Relaxed structures: Ir

Biaxial strain was applied to pure Ir in the (001) plane. Positive strain is tensile. The atoms and the rest of the lattice relaxed, so that the only stress is the imposed one.

Ir (Fm-3m), relaxed in optB86b-vdW (VASP):
{"group": "Fm-3m", "cell": {"a": 3.86}, "sites": [["Ir", "4a", 0, 0, 0]]}

Ir (Fm-3m), -3% biaxial strain in the (001) plane, relaxed in PBEsol (our DFT code):
{"group": "I4/mmm", "cell": {"a": 2.627, "c": 3.924}, "sites": [["Ir", "2a", 0, 0, 0]]}

Ir (Fm-3m), -3% biaxial strain in the (001) plane, relaxed in optB86b-vdW (VASP):
{"group": "I4/mmm", "cell": {"a": 2.648, "c": 3.956}, "sites": [["Ir", "2a", 0, 0, 0]]}

Ir (Fm-3m), -3% biaxial strain in the (001) plane, relaxed in r2SCAN (our DFT code):
{"group": "I4/mmm", "cell": {"a": 2.637, "c": 3.936}, "sites": [["Ir", "2a", 0, 0, 0]]}

Ir (Fm-3m), -3% biaxial strain in the (001) plane, relaxed in optB88-vdW (SIESTA):
{"group": "I4/mmm", "cell": {"a": 2.663, "c": 3.986}, "sites": [["Ir", "2a", 0, 0, 0]]}

Ir (Fm-3m), -1.5% biaxial strain in the (001) plane, relaxed in PBEsol (our DFT code):
{"group": "I4/mmm", "cell": {"a": 2.668, "c": 3.876}, "sites": [["Ir", "2a", 0, 0, 0]]}

Ir (Fm-3m), -1.5% biaxial strain in the (001) plane, relaxed in optB86b-vdW (VASP):
{"group": "I4/mmm", "cell": {"a": 2.689, "c": 3.907}, "sites": [["Ir", "2a", 0, 0, 0]]}

Ir (Fm-3m), -1.5% biaxial strain in the (001) plane, relaxed in r2SCAN (our DFT code):
{"group": "I4/mmm", "cell": {"a": 2.678, "c": 3.889}, "sites": [["Ir", "2a", 0, 0, 0]]}

Ir (Fm-3m), -1.5% biaxial strain in the (001) plane, relaxed in optB88-vdW (SIESTA):
{"group": "I4/mmm", "cell": {"a": 2.705, "c": 3.933}, "sites": [["Ir", "2a", 0, 0, 0]]}

Ir (Fm-3m), +1.5% biaxial strain in the (001) plane, relaxed in PBEsol (our DFT code):
{"group": "I4/mmm", "cell": {"a": 2.749, "c": 3.786}, "sites": [["Ir", "2a", 0, 0, 0]]}

Ir (Fm-3m), +1.5% biaxial strain in the (001) plane, relaxed in optB86b-vdW (VASP):
{"group": "I4/mmm", "cell": {"a": 2.771, "c": 3.815}, "sites": [["Ir", "2a", 0, 0, 0]]}

Ir (Fm-3m), +1.5% biaxial strain in the (001) plane, relaxed in r2SCAN (our DFT code):
{"group": "I4/mmm", "cell": {"a": 2.759, "c": 3.801}, "sites": [["Ir", "2a", 0, 0, 0]]}

Ir (Fm-3m), +1.5% biaxial strain in the (001) plane, relaxed in optB88-vdW (SIESTA):
{"group": "I4/mmm", "cell": {"a": 2.787, "c": 3.831}, "sites": [["Ir", "2a", 0, 0, 0]]}

Ir (Fm-3m), +3% biaxial strain in the (001) plane, relaxed in PBEsol (our DFT code):
{"group": "I4/mmm", "cell": {"a": 2.79, "c": 3.742}, "sites": [["Ir", "2a", 0, 0, 0]]}

Ir (Fm-3m), +3% biaxial strain in the (001) plane, relaxed in optB86b-vdW (VASP):
{"group": "I4/mmm", "cell": {"a": 2.812, "c": 3.77}, "sites": [["Ir", "2a", 0, 0, 0]]}

Ir (Fm-3m), +3% biaxial strain in the (001) plane, relaxed in r2SCAN (our DFT code):
{"group": "I4/mmm", "cell": {"a": 2.8, "c": 3.757}, "sites": [["Ir", "2a", 0, 0, 0]]}

Ir (Fm-3m), +3% biaxial strain in the (001) plane, relaxed in optB88-vdW (SIESTA):
{"group": "I4/mmm", "cell": {"a": 2.828, "c": 3.782}, "sites": [["Ir", "2a", 0, 0, 0]]}

Ir (Fm-3m), +3% biaxial strain in the (001) plane, other dimensions held, relaxed in PBEsol (our DFT code):
{"group": "I4/mmm", "cell": {"a": 2.79, "c": 3.83}, "sites": [["Ir", "2a", 0, 0, 0]]}

Ir (Fm-3m), +3% biaxial strain in the (001) plane, other dimensions held, relaxed in optB86b-vdW (VASP):
{"group": "I4/mmm", "cell": {"a": 2.812, "c": 3.86}, "sites": [["Ir", "2a", 0, 0, 0]]}

Ir (Fm-3m), +3% biaxial strain in the (001) plane, other dimensions held, relaxed in r2SCAN (our DFT code):
{"group": "I4/mmm", "cell": {"a": 2.8, "c": 3.844}, "sites": [["Ir", "2a", 0, 0, 0]]}

Ir (Fm-3m), +3% biaxial strain in the (001) plane, other dimensions held, relaxed in optB88-vdW (SIESTA):
{"group": "I4/mmm", "cell": {"a": 2.828, "c": 3.883}, "sites": [["Ir", "2a", 0, 0, 0]]}
